Relaxed structures: Hf5ZrN6

One point defect at a time was put into Hf5ZrN6: N vacancy (site 4 of 6); C interstitial. The perfect cell has 36 atoms. Its lattice was held, and the atoms relaxed.

Hf5ZrN6 (Cm), relaxed in r2SCAN:
{"group": "Cm", "cell": {"a": 12.161, "b": 3.151, "c": 7.707, "beta": 108.24}, "sites": [["Hf", "2a", 0.0277, 0.5, 0.8057], ["Hf", "2a", 0.1392, 0, 0.5277], ["Hf", "2a", 0.1943, 0, 0.1385], ["Hf", "2a", 0.3054, 0.5, 0.8612], ["Hf", "2a", 0.4721, 0, 0.1944], ["N", "2a", 0.0023, 0.5, 0.5015], ["N", "2a", 0.1653, 0.5, 0.3311], ["N", "2a", 0.1663, 0, 0.8332], ["N", "2a", 0.3327, 0.5, 0.1641], ["N", "2a", 0.3336, 0, 0.6702], ["N", "2a", 0.4998, 0.5, 0.9999], ["Zr", "2a", 0.3613, 0.5, 0.4725]]}

Hf5ZrN6 (Cm), relaxed in PBEsol:
{"group": "Cm", "cell": {"a": 12.081, "b": 3.134, "c": 7.659, "beta": 108.17}, "sites": [["Hf", "2a", 0.0277, 0.5, 0.8056], ["Hf", "2a", 0.1393, 0, 0.5277], ["Hf", "2a", 0.1943, 0, 0.1385], ["Hf", "2a", 0.3054, 0.5, 0.8612], ["Hf", "2a", 0.4721, 0, 0.1944], ["N", "2a", 0.002, 0.5, 0.5013], ["N", "2a", 0.1655, 0.5, 0.3314], ["N", "2a", 0.1663, 0, 0.8332], ["N", "2a", 0.3328, 0.5, 0.1645], ["N", "2a", 0.3336, 0, 0.6697], ["N", "2a", 0.4998, 0.5, 0.9999], ["Zr", "2a", 0.3614, 0.5, 0.4725]]}

Hf5ZrN6 (Cm), relaxed in r2SCAN+D3(BJ):
{"group": "Cm", "cell": {"a": 12.12, "b": 3.142, "c": 7.683, "beta": 108.22}, "sites": [["Hf", "2a", 0.0277, 0.5, 0.8057], ["Hf", "2a", 0.1393, 0, 0.5277], ["Hf", "2a", 0.1943, 0, 0.1385], ["Hf", "2a", 0.3054, 0.5, 0.8612], ["Hf", "2a", 0.4721, 0, 0.1944], ["N", "2a", 0.0023, 0.5, 0.5015], ["N", "2a", 0.1653, 0.5, 0.3312], ["N", "2a", 0.1663, 0, 0.8332], ["N", "2a", 0.3327, 0.5, 0.1641], ["N", "2a", 0.3336, 0, 0.6702], ["N", "2a", 0.4998, 0.5, 0.9999], ["Zr", "2a", 0.3613, 0.5, 0.4725]]}

A neutral N vacancy (site 4 of 6) in Hf5ZrN6 (Cm), 36-atom cell, relaxed in r2SCAN:
35
Lattice="6.0803 -4.7265 0.0032 6.0803 4.7265 0.0032 -2.4161 0 7.3185" pbc="T T T"
N 12.159 0 0.007
N 6.079 1.575 0.004
Hf 8.12 -1.576 1.04
Hf 2.04 0.007 1.006
Hf 8.12 1.568 1.009
N 3.665 -1.576 1.195
N 9.742 0.014 1.229
N 3.662 1.562 1.226
Hf 5.285 -3.154 1.42
Hf 5.285 0.003 1.42
Hf 5.256 3.151 1.425
N 7.29 -3.153 2.427
N 7.29 0.002 2.427
N 7.291 3.151 2.427
Zr 3.268 -1.576 3.461
Zr 9.318 0.002 3.47
Zr 3.238 1.573 3.467
N 4.886 -3.165 3.652
N 4.886 0.014 3.652
N 4.884 3.151 3.679
Hf 6.488 -1.576 3.842
Hf 0.407 0.007 3.873
Hf 6.488 1.569 3.876
N 2.436 -3.149 4.907
N 8.446 -1.576 4.943
N 2.436 -0.002 4.907
Hf 4.465 -3.174 5.891
Hf 4.465 0.023 5.891
Hf 4.457 3.151 5.909
N 0.009 -0.029 6.098
N 6.09 1.605 6.102
Hf 1.645 -1.576 6.294
Hf 7.718 0.022 6.318
Hf 1.637 1.554 6.315
N 3.728 -1.576 7.288

A neutral N vacancy (site 4 of 6) in Hf5ZrN6 (Cm), 36-atom cell, relaxed in PBEsol:
35
Lattice="6.0404 -4.7003 0.0063 6.0404 4.7003 0.0063 -2.3965 0 7.2746" pbc="T T T"
N 6.039 1.567 0.007
N 6.039 4.7 0.007
Hf 8.06 -1.567 1.045
Hf 2.025 0.006 1.002
Hf 8.066 1.561 1.008
N 3.638 -1.567 1.195
N 9.674 0.009 1.223
N 3.634 1.558 1.216
Hf 5.25 -3.136 1.415
Hf 5.25 0.003 1.415
Hf 5.224 3.134 1.42
N 7.246 -3.136 2.419
N 7.246 0.003 2.419
N 7.247 3.134 2.419
Zr 3.247 -1.567 3.442
Zr 3.22 1.565 3.448
Zr 9.261 0.002 3.454
N 4.856 -3.143 3.639
N 4.856 0.009 3.639
N 4.853 3.134 3.657
Hf 6.454 -1.567 3.817
Hf 0.408 0.005 3.849
Hf 6.449 1.561 3.855
N 2.424 -3.132 4.875
N 8.395 -1.567 4.914
N 2.424 -0.002 4.875
Hf 4.431 -3.158 5.86
Hf 4.431 0.024 5.86
Hf 4.432 3.134 5.875
N 0.012 -0.019 6.063
N 6.053 1.586 6.069
Hf 1.637 -1.567 6.26
Hf 7.679 0.024 6.283
Hf 1.638 1.543 6.277
N 3.707 -1.567 7.247

A neutral N vacancy (site 4 of 6) in Hf5ZrN6 (Cm), 36-atom cell, relaxed in r2SCAN+D3(BJ):
35
Lattice="6.0598 -4.7124 0.0039 6.0598 4.7124 0.0039 -2.4071 0 7.296" pbc="T T T"
N 12.118 0 0.008
N 6.058 1.57 0.004
Hf 8.094 -1.571 1.036
Hf 2.033 0.007 1.003
Hf 8.092 1.564 1.007
N 3.652 -1.571 1.192
N 9.709 0.014 1.227
N 3.65 1.557 1.223
Hf 5.268 -3.144 1.416
Hf 5.268 0.003 1.416
Hf 5.238 3.142 1.421
N 7.266 -3.143 2.421
N 7.266 0.002 2.421
N 7.267 3.142 2.421
Zr 3.257 -1.571 3.451
Zr 9.287 0.002 3.461
Zr 3.228 1.569 3.457
N 4.87 -3.155 3.642
N 4.87 0.014 3.642
N 4.868 3.142 3.668
Hf 6.466 -1.571 3.833
Hf 0.407 0.007 3.861
Hf 6.467 1.564 3.865
N 2.429 -3.14 4.893
N 8.418 -1.571 4.928
N 2.429 -0.002 4.893
Hf 4.453 -3.163 5.873
Hf 4.453 0.022 5.873
Hf 4.442 3.142 5.891
N 0.01 -0.029 6.08
N 6.07 1.599 6.084
Hf 1.64 -1.571 6.276
Hf 7.691 0.021 6.3
Hf 1.631 1.55 6.296
N 3.716 -1.571 7.266

A neutral C interstitial in Hf5ZrN6 (Cm), 36-atom cell, relaxed in r2SCAN:
37
Lattice="6.0803 -4.7265 0.0032 6.0803 4.7265 0.0032 -2.4161 0 7.3185" pbc="T T T"
N 6.119 -1.572 0.041
N 0.057 0.004 0.032
Hf 8.267 1.706 0.896
Hf 2.067 0.009 1.042
Hf 8.149 -1.569 1.098
N 3.726 -1.572 1.246
N 9.769 0.019 1.247
N 3.675 1.619 1.248
Hf 5.164 0.028 1.405
Hf 5.329 -3.155 1.467
Hf 5.323 3.172 1.451
N 7.087 0.429 1.891
N 1.282 -1.558 2.434
N 1.254 1.528 2.475
C 7.53 -0.342 2.88
Zr 3.315 -1.585 3.497
Zr 3.309 1.555 3.506
Zr 9.505 -0.034 3.58
N 4.944 -3.164 3.701
N 4.957 -0.017 3.69
N 4.984 3.089 3.686
Hf 0.489 -0.03 3.888
Hf 6.589 1.542 3.872
Hf 6.515 -1.704 4.029
N 2.518 -3.158 4.947
N 2.488 -0.005 4.938
N 2.521 3.111 4.999
Hf 4.515 -0.007 5.916
Hf 4.551 3.147 5.916
Hf 4.52 -3.145 5.961
N 0.061 0.008 6.117
N 6.158 1.548 6.063
N 6.138 -1.544 6.2
Hf 1.702 -1.566 6.314
Hf 7.783 -0.002 6.354
Hf 1.669 1.575 6.353
N 3.676 1.635 7.265

A neutral C interstitial in Hf5ZrN6 (Cm), 36-atom cell, relaxed in PBEsol:
37
Lattice="6.0404 -4.7003 0.0063 6.0404 4.7003 0.0063 -2.3965 0 7.2746" pbc="T T T"
N 6.076 -1.561 0.04
N 0.057 0.004 0.032
Hf 8.213 1.695 0.89
Hf 2.052 0.011 1.04
Hf 8.094 -1.553 1.095
N 3.699 -1.561 1.239
N 3.644 1.611 1.242
N 9.707 0.022 1.252
Hf 5.125 0.03 1.399
Hf 5.29 3.15 1.445
Hf 5.296 -3.132 1.461
N 7.042 0.418 1.881
N 1.277 -1.551 2.42
N 1.248 1.524 2.466
C 7.488 -0.334 2.874
Zr 3.293 -1.579 3.476
Zr 3.287 1.55 3.487
Zr 9.453 -0.035 3.565
N 4.911 -3.148 3.685
N 4.924 -0.022 3.668
N 4.953 3.073 3.668
Hf 6.547 1.53 3.85
Hf 0.491 -0.031 3.867
Hf 6.471 -1.696 4.012
N 2.506 -3.141 4.917
N 2.476 -0.005 4.907
N 2.507 3.095 4.965
Hf 4.492 -3.129 5.93
Hf 4.49 -0.004 5.888
Hf 4.523 3.131 5.882
N 6.124 1.547 6.027
N 0.065 0.006 6.085
N 6.099 -1.541 6.17
Hf 1.696 -1.559 6.275
Hf 7.735 -0.004 6.317
Hf 1.661 1.567 6.315
N 3.659 1.623 7.229

A neutral C interstitial in Hf5ZrN6 (Cm), 36-atom cell, relaxed in r2SCAN+D3(BJ):
37
Lattice="6.0598 -4.7124 0.0039 6.0598 4.7124 0.0039 -2.4071 0 7.296" pbc="T T T"
N 6.099 -1.566 0.042
N 0.057 0.004 0.031
Hf 8.241 1.703 0.893
Hf 2.062 0.01 1.039
Hf 8.122 -1.564 1.095
N 3.715 -1.566 1.243
N 9.736 0.019 1.245
N 3.662 1.614 1.245
Hf 5.149 0.029 1.402
Hf 5.305 3.163 1.446
Hf 5.311 -3.145 1.463
N 7.066 0.431 1.889
N 1.278 -1.553 2.427
N 1.25 1.523 2.469
C 7.502 -0.346 2.872
Zr 3.304 -1.58 3.487
Zr 3.298 1.55 3.495
Zr 9.473 -0.035 3.569
N 4.926 -3.155 3.69
N 4.941 -0.017 3.68
N 4.967 3.08 3.675
Hf 0.487 -0.031 3.877
Hf 6.567 1.538 3.86
Hf 6.491 -1.7 4.019
N 2.509 -3.149 4.931
N 2.48 -0.004 4.923
N 2.512 3.102 4.983
Hf 4.505 -3.136 5.944
Hf 4.5 -0.006 5.9
Hf 4.537 3.138 5.898
N 6.138 1.544 6.044
N 0.062 0.008 6.099
N 6.117 -1.539 6.183
Hf 1.696 -1.561 6.295
Hf 7.757 -0.003 6.335
Hf 1.663 1.571 6.334
N 3.666 1.63 7.244
